Trigonal Hg3Cd2S5 from first principles

This crystal was built from Hg3Zn2Te5 (R-3m; itself made from HgTe by substitution) by replacing Zn by Cd, then replacing Te by S.

We optimised the atoms and lattice with plane-wave r2SCAN in VASP, keeping the symmetry. We then ran the hybrid HSE06 (VASP) on the result. For comparison we relaxed it with PBEsol (VASP) and the machine-learned potential PET-OMat-S.

Computing times, on virtual CPUs of a shared Intel Xeon server
Method | k-points | One run
r2SCAN (VASP) | 9×9×9 | 3.1 min on 8 CPUs
PBEsol (VASP) | 9×9×9 | 4.6 min on 2 CPUs
MVS (VASP) | 9×9×9 | 3.4 min on 4 CPUs
HSE06 (VASP) | 8×8×8 | 2.7 h on 16 CPUs
PET-OMat-S | n/a | under 1 s on 1 CPU
One run is the wall time to compute the 10-atom cell from scratch, at fixed geometry with those k-points, plus any analysis of its bands, orbitals and charges, which differs between methods. HSE06 (VASP) takes its exact exchange from every second k-point along each axis.

A machine-learned potential finds that this structure, once disturbed, distorts and gains at least 115 meV per atom. The formation energy's elemental references include the S8 molecule. HSE06 tends to make a metal's bands too wide and its moments too large, so a GGA is often nearer to measurement. The density of states is a broadened average over interpolated bands, and can be 20% or more from the value at the Fermi level itself.

The crystal is trigonal (R-3m). Its primitive cell in extended XYZ format, in Å:
10
Lattice="1.9469 3.3721 0 -1.9469 3.3721 0 0 -2.2481 15.9072" pbc="T T T"
Cd 0 4.496 11.13
Cd 0 0 4.778
S 0 0 9.572
S 0 4.496 6.335
S 0 2.248 3.234
S 0 0 0
S 0 2.248 12.673
Hg 0 2.248 7.954
Hg 0 4.496 1.599
Hg 0 0 14.308

Method | Formation energy (eV/atom) | Volume per atom (Å³) | Density of states at E_F (states/eV per atom)
r2SCAN | −0.294 | 20.89 | 0.31
HSE06 | n/a | n/a | 0.22
PBEsol | −0.228 | 20.20 | 0.36
PET-OMat-S | −0.166 | 21.42 | n/a

It has no band gap in r2SCAN, and the states at the Fermi level are mainly S p. It has none in HSE06 either. With 12×12×12 k-points in place of 9×9×9, r2SCAN gives a density of states at E_F of 0.34 states/eV per atom. MVS in the program VASP disagrees on the band gap, giving 0.25 eV.

At 0 K, PET-OMat-S finds it unstable, with imaginary vibration at the zone centre (down to 118i cm⁻¹).